Crystal record: Be2Cr2Co (Pnnm)

The starting structure is that of V2IrB2 (Pnnm), with Ir replaced by Co, V replaced by Cr, and B replaced by Be.

VASP relaxed the atoms and the lattice in PBE, with PBE PAW potentials (Be, Cr_pv, Co), a 520 eV cutoff, Gaussian smearing of 0.1 eV and 4×3×10 k-points along the computed cell's own vectors. The spins are collinear and spin–orbit coupling is left out, so no moment has an orbital part. An atom's moment is the part within a sphere round it, so the atoms' moments needn't add up to the cell's.

Computing times, on virtual CPUs of a shared Intel Xeon server
Method | k-points | Work | Runs | Total CPU time
PBE (VASP) | 4×3×10 | 1 cell of 20 atoms, relaxed | 16 | 9.6 h
A total includes any relaxation, mostly from another method's geometry, and further runs for band edges, spin states, other properties or references, whose cells and meshes can differ.

A machine-learned potential finds that the relaxed structure, once disturbed, distorts and gains about 10 meV per atom or more. The atoms moved far, or the cell changed much in shape, as it relaxed. So its bonds may not be those of the starting structure. The PBE formation energy is against the pure elements, each relaxed by the same method, and has no fitted corrections. In a test on known compounds, such values lay typically 0.05 eV per atom from measured enthalpies, and over 0.18 in one case of ten. It doesn't show whether the crystal is stable against other compounds.

The crystal is orthorhombic (Pnnm). Its 20-atom cell in POSCAR format:
Be2Cr2Co
1.0
7.6767 0 0
0 10.4902 0
0 0 2.4521
Be Cr Co
8 8 4
Direct
0.1227 0.4532 0.5
0.8773 0.5468 0.5
0.3773 0.9532 0
0.6227 0.0468 0
0.1287 0.2528 0.5
0.8713 0.7472 0.5
0.3713 0.7528 0
0.6287 0.2472 0
0.8647 0.1356 0.5
0.1353 0.8644 0.5
0.6353 0.6356 0
0.3647 0.3644 0
0.6076 0.8523 0.5
0.3924 0.1477 0.5
0.8924 0.3523 0
0.1076 0.6477 0
0.6307 0.4303 0.5
0.3693 0.5697 0.5
0.8693 0.9303 0
0.1307 0.0697 0

Spin moments in μB, in the same order of atoms:
PBE: 0.00 0.00 0.00 0.00 0.00 0.00 0.00 0.00 0.00 0.00 0.00 0.00 0.00 0.00 0.00 0.00 0.00 0.00 0.00 0.00

Property | Method and value
Net spin moment of the 20-atom cell | PBE gives 0.00 μB
Formation energy | PBE gives 0.013 eV/atom
Volume | PBE gives 9.87 Å³ per atom

In PBE the state given has no atom with a moment of 0.1 μB or more, and no gap or one of under 0.1 eV. Its spins started with sizes of 3 μB on Cr and 2.5 μB on Co. The crystal was first relaxed from a start with parallel spins, and two other patterns of signs were then tried at that geometry. Both ended with much the same moments as the first. An order that wasn't tried may lie lower. The relaxation kept the symmetry of the atoms and their starting spins. Any distortions of under 0.02 Å were then averaged out.